Relaxed structures: Nb2IrPd

The outermost plane of Nb on both faces of a (110) film of Nb2IrPd was replaced by Ti, V or Ta. The film has 16 atoms in its cell. They relaxed, at the in-plane lattice that an earlier step gave it.

A (110) film of Nb2IrPd, about 8 Å thick, relaxed in PBEsol:
16
Lattice="7.9612 0 0 0 3.968 0 0 0 18.9519" pbc="T T F"
Pd 3.981 0 6.537
Nb 1.701 1.984 6.501
Nb 6.26 1.984 6.501
Ir 0 0 6.609
Pd 3.981 1.984 8.39
Nb 2.012 0 8.487
Nb 5.949 0 8.487
Ir 0 1.984 8.528
Ir 0 0 10.424
Nb 2.012 1.984 10.465
Nb 5.949 1.984 10.465
Pd 3.981 0 10.562
Ir 0 1.984 12.343
Pd 3.981 1.984 12.415
Nb 1.701 0 12.451
Nb 6.26 0 12.451

A (110) film of Nb2IrPd, about 8 Å thick, with Ti for the outermost Nb, relaxed in PBEsol:
16
Lattice="7.9612 0 0 0 3.968 0 0 0 18.9501" pbc="T T F"
Ti 1.559 1.984 6.463
Ti 6.402 1.984 6.463
Ir 0 0 6.61
Pd 3.981 0 6.593
Pd 3.981 1.984 8.413
Nb 2.001 0 8.496
Nb 5.961 0 8.496
Ir 0 1.984 8.558
Ir 0 0 10.392
Pd 3.981 0 10.537
Nb 2.001 1.984 10.454
Nb 5.961 1.984 10.454
Ir 0 1.984 12.34
Pd 3.981 1.984 12.357
Ti 1.559 0 12.487
Ti 6.402 0 12.487

A (110) film of Nb2IrPd, about 8 Å thick, with V for the outermost Nb, relaxed in PBEsol:
16
Lattice="7.9612 0 0 0 3.968 0 0 0 18.9501" pbc="T T F"
Pd 3.981 0 6.562
Ir 0 0 6.677
V 1.624 1.984 6.684
V 6.337 1.984 6.684
Pd 3.981 1.984 8.366
Nb 2.027 0 8.451
Nb 5.934 0 8.451
Ir 0 1.984 8.54
Ir 0 0 10.41
Nb 2.027 1.984 10.499
Nb 5.934 1.984 10.499
Pd 3.981 0 10.585
V 1.624 0 12.266
V 6.337 0 12.266
Ir 0 1.984 12.273
Pd 3.981 1.984 12.388

A (110) film of Nb2IrPd, about 8 Å thick, with Ta for the outermost Nb, relaxed in PBEsol:
16
Lattice="7.9612 0 0 0 3.968 0 0 0 18.9501" pbc="T T F"
Pd 3.981 0 6.499
Ta 1.685 1.984 6.516
Ta 6.276 1.984 6.516
Ir 0 0 6.599
Pd 3.981 1.984 8.354
Nb 2.031 0 8.496
Nb 5.93 0 8.496
Ir 0 1.984 8.535
Ir 0 0 10.415
Nb 2.031 1.984 10.454
Nb 5.93 1.984 10.454
Pd 3.981 0 10.596
Ta 1.685 0 12.434
Ta 6.276 0 12.434
Ir 0 1.984 12.351
Pd 3.981 1.984 12.451
